Relaxed structures: WAl

The crystal structure of WAl was changed from P4/nmm to Fd-3m, Pnma or CsCl type. The composition was held, and the atoms and the lattice relaxed within each structure's symmetry.

WAl (P4/nmm), relaxed in PBEsol (our DFT code):
{"group": "P4/nmm", "origin": 2, "cell": {"a": 3.239, "c": 5.803}, "sites": [["Al", "2c", 0.25, 0.25, 0.3755], ["W", "2c", 0.25, 0.25, 0.8826]]}

WAl (P4/nmm), relaxed in AM05 (VASP):
{"group": "P4/nmm", "origin": 2, "cell": {"a": 3.222, "c": 5.809}, "sites": [["Al", "2c", 0.25, 0.25, 0.375], ["W", "2c", 0.25, 0.25, 0.8836]]}

WAl (P4/nmm), relaxed in r2SCAN+D3(BJ)-ATM (our DFT code):
{"group": "P4/nmm", "origin": 2, "cell": {"a": 3.237, "c": 5.809}, "sites": [["Al", "2c", 0.25, 0.25, 0.3763], ["W", "2c", 0.25, 0.25, 0.8824]]}

WAl (P4/nmm), relaxed in MS1 (VASP):
{"group": "P4/nmm", "origin": 2, "cell": {"a": 3.242, "c": 5.814}, "sites": [["Al", "2c", 0.25, 0.25, 0.3748], ["W", "2c", 0.25, 0.25, 0.8831]]}

WAl (Fd-3m), relaxed in PBEsol (our DFT code):
{"group": "Fd-3m", "origin": 2, "cell": {"a": 6.203}, "sites": [["Al", "8b", 0.125, 0.125, 0.625], ["W", "8a", 0.125, 0.125, 0.125]]}

WAl (Fd-3m), relaxed in MS1 (VASP):
{"group": "Fd-3m", "origin": 2, "cell": {"a": 6.211}, "sites": [["Al", "8b", 0.125, 0.125, 0.625], ["W", "8a", 0.125, 0.125, 0.125]]}

WAl (I41/amd), relaxed in PBEsol (our DFT code):
{"group": "I4_1/amd", "origin": 2, "cell": {"a": 4.408, "c": 6.144}, "sites": [["Al", "4b", 0, 0.25, 0.375], ["W", "4a", 0, 0.25, 0.875]]}

WAl (I41/amd), relaxed in MS1 (VASP):
{"group": "I4_1/amd", "origin": 2, "cell": {"a": 4.412, "c": 6.155}, "sites": [["Al", "4b", 0, 0.25, 0.375], ["W", "4a", 0, 0.25, 0.875]]}

WAl (Pm-3m), unstable to distortion according to a learned potential, relaxed in PBEsol (our DFT code):
{"group": "Pm-3m", "cell": {"a": 3.104}, "sites": [["Al", "1a", 0, 0, 0], ["W", "1b", 0.5, 0.5, 0.5]]}

WAl (Pm-3m), unstable to distortion according to a learned potential, relaxed in AM05 (VASP):
{"group": "Pm-3m", "cell": {"a": 3.096}, "sites": [["Al", "1a", 0, 0, 0], ["W", "1b", 0.5, 0.5, 0.5]]}

WAl (Pm-3m), unstable to distortion according to a learned potential, relaxed in r2SCAN+D3(BJ)-ATM (our DFT code):
{"group": "Pm-3m", "cell": {"a": 3.103}, "sites": [["Al", "1a", 0, 0, 0], ["W", "1b", 0.5, 0.5, 0.5]]}

WAl (Pm-3m), unstable to distortion according to a learned potential, relaxed in MS1 (VASP):
{"group": "Pm-3m", "cell": {"a": 3.106}, "sites": [["Al", "1a", 0, 0, 0], ["W", "1b", 0.5, 0.5, 0.5]]}
